Relaxed structures: In2PAs

In In2PAs, a fraction x of the P atoms was replaced by N. Every composition used one cell of 16 atoms with 4 of these sites, and the atoms and the lattice relaxed.

In4PNAs2 (Pm), relaxed in PBEsol:
{"group": "Pm", "cell": {"a": 7.032, "b": 4.051, "c": 7.105, "beta": 109.18}, "sites": [["As", "1a", 0.6279, 0, 0.8698], ["As", "1b", 0.1158, 0.5, 0.8676], ["In", "1a", 0.0173, 0, 0.0458], ["In", "1a", 0.4632, 0, 0.4802], ["In", "1b", 0.021, 0.5, 0.4708], ["In", "1b", 0.4988, 0.5, 0.0107], ["N", "1a", 0.1274, 0, 0.3749], ["P", "1b", 0.6285, 0.5, 0.3802]]}
